Monoclinic ZrPt3Se8 from first principles

The starting structure is that of PtSe2 (P-3m1), with 1/4 of the Pt replaced by Zr in one ordered arrangement.

How was it computed?
We optimised the atoms and lattice with plane-wave PBE+D3(BJ) in VASP, keeping the symmetry.

Computing times, on virtual CPUs of a shared server
Method | k-points | One run
PBE+D3(BJ) (VASP) | 8×5×8 | 2.9 min on 6 CPUs
One run is the wall time to compute the 12-atom cell from scratch, at fixed geometry with those k-points, plus any analysis of its bands, orbitals and charges, which differs between methods.

A machine-learned potential finds that this structure, once disturbed, distorts and gains at least 12 meV per atom. The density of states is a broadened average over interpolated bands, and can be 20% or more from the value at the Fermi level itself.

Where are the atoms?
The crystal is monoclinic, C2/m (No. 12), with a = 22.265 Å, b = 3.753 Å, c = 6.368 Å, β = 105.7°. Its sites are Se 4i (0.3098, 0, 0.644), 4i (0.0732, 0, 0.395), 4i (0.8125, 0, 0.143), 4i (0.4312, 0, 0.081); Zr 2d (0, 1/2, 1/2); Pt 2a (0, 0, 0), 4i (0.2510, 0, 0.250).

What does the calculation predict?
Formation energy (eV/atom): PBE+D3(BJ) gives −0.555
Volume per atom (Å³): PBE+D3(BJ) gives 21.35
Density of states within 0.4 eV of E_F (states/eV per atom): PBE+D3(BJ) gives 0.26

It has no band gap in PBE+D3(BJ), and the states at the Fermi level are mainly Se p and Pt d. The tight-binding model GFN1-xTB has no result, as it relaxes the parent to another structure.